Relaxed structures: Ga3P2As

Superlattices of Ga3P2As and Al3P2As were built with (001) interfaces. Each has n planes of Ga and then n of Al, and n was varied. Indices refer to the conventional cell of the ordered crystal (Cm). On the hexagonal axes of the simpler crystal in which P and As aren't told apart, (001) is of the type {0001}. Each stands free: its atoms and lattice relaxed, so the two kinds of layer share one in-plane lattice. The two pure crystals are given unstrained, in the same structure.

Ga3P2As (Cm), relaxed in PBEsol (VASP):
{"group": "Cm", "cell": {"a": 20.164, "b": 3.886, "c": 6.399, "beta": 90.01}, "sites": [["As", "2a", 0.2208, 0, 0.8727], ["As", "2a", 0.3901, 0.5, 0.8723], ["Ga", "2a", 0.0556, 0.5, 0.5037], ["Ga", "2a", 0.108, 0, 0.0049], ["Ga", "2a", 0.2217, 0, 0.4905], ["Ga", "2a", 0.2778, 0.5, 0.0064], ["Ga", "2a", 0.3893, 0.5, 0.4903], ["Ga", "2a", 0.4476, 0, 0.0046], ["P", "2a", 0.056, 0.5, 0.8752], ["P", "2a", 0.1099, 0, 0.3757], ["P", "2a", 0.2778, 0.5, 0.3739], ["P", "2a", 0.4454, 0, 0.3737]]}

Al3Ga3P4As2 (Cm), 2 + 2 superlattice, relaxed in PBEsol (VASP):
{"group": "Cm", "cell": {"a": 20.22, "b": 3.904, "c": 12.821, "beta": 90.01}, "sites": [["Al", "2a", 0.0555, 0.5, 0.2509], ["Al", "2a", 0.1081, 0, 0.5025], ["Al", "2a", 0.2216, 0, 0.2447], ["Al", "2a", 0.2778, 0.5, 0.5028], ["Al", "2a", 0.3893, 0.5, 0.2445], ["Al", "2a", 0.4476, 0, 0.5022], ["As", "2a", 0.2208, 0, 0.4361], ["As", "2a", 0.221, 0, 0.9367], ["As", "2a", 0.3901, 0.5, 0.9365], ["As", "2a", 0.3902, 0.5, 0.4359], ["Ga", "2a", 0.0555, 0.5, 0.7525], ["Ga", "2a", 0.1081, 0, 0.0021], ["Ga", "2a", 0.2217, 0, 0.7458], ["Ga", "2a", 0.2778, 0.5, 0.0033], ["Ga", "2a", 0.3892, 0.5, 0.7457], ["Ga", "2a", 0.4476, 0, 0.002], ["P", "2a", 0.0561, 0.5, 0.938], ["P", "2a", 0.0563, 0.5, 0.4373], ["P", "2a", 0.1098, 0, 0.1874], ["P", "2a", 0.1098, 0, 0.6887], ["P", "2a", 0.2777, 0.5, 0.187], ["P", "2a", 0.2777, 0.5, 0.6874], ["P", "2a", 0.4453, 0, 0.1865], ["P", "2a", 0.4453, 0, 0.6876]]}

Al3P2As (Cm), relaxed in PBEsol (VASP):
{"group": "Cm", "cell": {"a": 20.307, "b": 3.912, "c": 6.419, "beta": 90.0}, "sites": [["Al", "2a", 0.0525, 0.5, 0.9958], ["Al", "2a", 0.1107, 0, 0.5102], ["Al", "2a", 0.2222, 0, 0.9941], ["Al", "2a", 0.2783, 0.5, 0.5098], ["Al", "2a", 0.3919, 0.5, 0.9954], ["Al", "2a", 0.4444, 0, 0.497], ["As", "2a", 0.11, 0, 0.1276], ["As", "2a", 0.2793, 0.5, 0.1271], ["P", "2a", 0.0546, 0.5, 0.6255], ["P", "2a", 0.2222, 0, 0.6251], ["P", "2a", 0.3901, 0.5, 0.6236], ["P", "2a", 0.4439, 0, 0.1247]]}
